Relaxed structures: BaTlSiH

One point defect at a time was put into BaTlSiH: H vacancy; Si vacancy; Ba vacancy. The perfect cell has 36 atoms. Its lattice was held, and the atoms relaxed.

BaTlSiH (P3m1), relaxed in PBEsol (VASP):
{"group": "P3m1", "cell": {"a": 4.518, "c": 5.234}, "sites": [["Ba", "1a", 0, 0, 0.9888], ["H", "1c", "2/3", "1/3", 0.9238], ["Si", "1b", "1/3", "2/3", 0.4197], ["Tl", "1c", "2/3", "1/3", 0.5247]]}

A neutral H vacancy in BaTlSiH (P3m1), 36-atom cell, spin-polarized, relaxed in PBEsol (VASP):
{"group": "R3m", "cell": {"a": 13.554, "c": 15.703}, "sites": [["Ba", "9b", 0.1045, 0.5522, 0.5531], ["Ba", "9b", 0.1101, 0.2202, 0.217], ["Ba", "9b", 0.1105, 0.2209, 0.5519], ["H", "3a", 0, 0, 0.1959], ["H", "3a", 0, 0, 0.5289], ["H", "18c", 0.0027, 0.3349, 0.1962], ["Si", "9b", 0.2194, 0.1097, 0.6988], ["Si", "9b", 0.2218, 0.1109, 0.3613], ["Si", "9b", 0.2222, 0.4444, 0.6965], ["Tl", "3a", 0, 0, 0.0602], ["Tl", "3a", 0, 0, 0.3957], ["Tl", "3a", 0, 0, 0.7396], ["Tl", "18c", 0.0004, 0.3345, 0.0624]]}

A neutral Si vacancy in BaTlSiH (P3m1), 36-atom cell, relaxed in PBEsol (VASP):
{"group": "R3m", "cell": {"a": 13.554, "c": 15.703}, "sites": [["Ba", "9b", 0.2168, 0.4337, 0.7774], ["Ba", "9b", 0.2183, 0.4367, 0.1048], ["Ba", "9b", 0.2184, 0.4369, 0.4399], ["H", "9b", 0.1033, 0.2066, 0.0806], ["H", "9b", 0.105, 0.21, 0.7556], ["H", "9b", 0.1091, 0.2182, 0.4187], ["Si", "3a", 0, 0, 0.2453], ["Si", "3a", 0, 0, 0.5769], ["Si", "18c", 0.0034, 0.3363, 0.5923], ["Tl", "9b", 0.098, 0.1959, 0.9472], ["Tl", "9b", 0.1091, 0.2183, 0.6169], ["Tl", "9b", 0.1101, 0.2201, 0.2847]]}

A neutral Ba vacancy in BaTlSiH (P3m1), 36-atom cell, relaxed in PBEsol (VASP):
{"group": "R3m", "cell": {"a": 13.554, "c": 15.703}, "sites": [["Ba", "3a", 0, 0, 0.3332], ["Ba", "3a", 0, 0, 0.6656], ["Ba", "18c", 0.0012, 0.3336, 0.9957], ["H", "9b", 0.2212, 0.4424, 0.6401], ["H", "9b", 0.2213, 0.1106, 0.642], ["H", "9b", 0.2219, 0.111, 0.306], ["Si", "9b", 0.1056, 0.5528, 0.1418], ["Si", "9b", 0.1076, 0.5538, 0.468], ["Si", "9b", 0.1089, 0.5545, 0.8045], ["Tl", "9b", 0.2088, 0.1044, 0.8503], ["Tl", "9b", 0.2172, 0.1086, 0.1714], ["Tl", "9b", 0.2203, 0.1101, 0.5098]]}
